Relaxed structures: In

Superlattices of In and Sn were built with (0001) interfaces. Each has n planes of In and then n of Sn, and n was varied. Each stands free: its atoms and lattice relaxed, so the two kinds of layer share one in-plane lattice. The two pure crystals are given unstrained, in the same structure.

In (P63/mmc), relaxed in PBEsol (Quantum ESPRESSO):
{"group": "P6_3/mmc", "cell": {"a": 3.28, "c": 10.781}, "sites": [["In", "2a", 0, 0, 0], ["In", "2c", "1/3", "2/3", 0.25]]}

InSn (P3m1), 2 + 2 superlattice, relaxed in r2SCAN (VASP):
{"group": "P3m1", "cell": {"a": 3.299, "c": 11.439}, "sites": [["In", "1a", 0, 0, 0.4997], ["In", "1c", "2/3", "1/3", 0.7505], ["Sn", "1a", 0, 0, 0.9973], ["Sn", "1b", "1/3", "2/3", 0.2524]]}

InSn (P3m1), 2 + 2 superlattice, relaxed in PBEsol (Quantum ESPRESSO):
{"group": "P3m1", "cell": {"a": 3.261, "c": 11.228}, "sites": [["In", "1a", 0, 0, 0.5003], ["In", "1c", "2/3", "1/3", 0.7498], ["Sn", "1a", 0, 0, 0.9974], ["Sn", "1b", "1/3", "2/3", 0.2525]]}

InSn (P3m1), 4 + 4 superlattice, relaxed in r2SCAN (VASP):
{"group": "P3m1", "cell": {"a": 3.396, "c": 21.511}, "sites": [["In", "1a", 0, 0, 0.503], ["In", "1a", 0, 0, 0.7491], ["In", "1b", "1/3", "2/3", 0.6266], ["In", "1c", "2/3", "1/3", 0.8734], ["Sn", "1a", 0, 0, 0.2505], ["Sn", "1a", 0, 0, 0.9984], ["Sn", "1b", "1/3", "2/3", 0.1229], ["Sn", "1c", "2/3", "1/3", 0.376]]}

InSn (P3m1), 4 + 4 superlattice, relaxed in PBEsol (Quantum ESPRESSO):
{"group": "P3m1", "cell": {"a": 3.346, "c": 21.265}, "sites": [["In", "1a", 0, 0, 0.5029], ["In", "1a", 0, 0, 0.7491], ["In", "1b", "1/3", "2/3", 0.6265], ["In", "1c", "2/3", "1/3", 0.8732], ["Sn", "1a", 0, 0, 0.2502], ["Sn", "1a", 0, 0, 0.9984], ["Sn", "1b", "1/3", "2/3", 0.1234], ["Sn", "1c", "2/3", "1/3", 0.3764]]}

Sn (P63/mmc), relaxed in r2SCAN (VASP):
{"group": "P6_3/mmc", "cell": {"a": 3.382, "c": 11.016}, "sites": [["Sn", "2a", 0, 0, 0], ["Sn", "2c", "1/3", "2/3", 0.25]]}
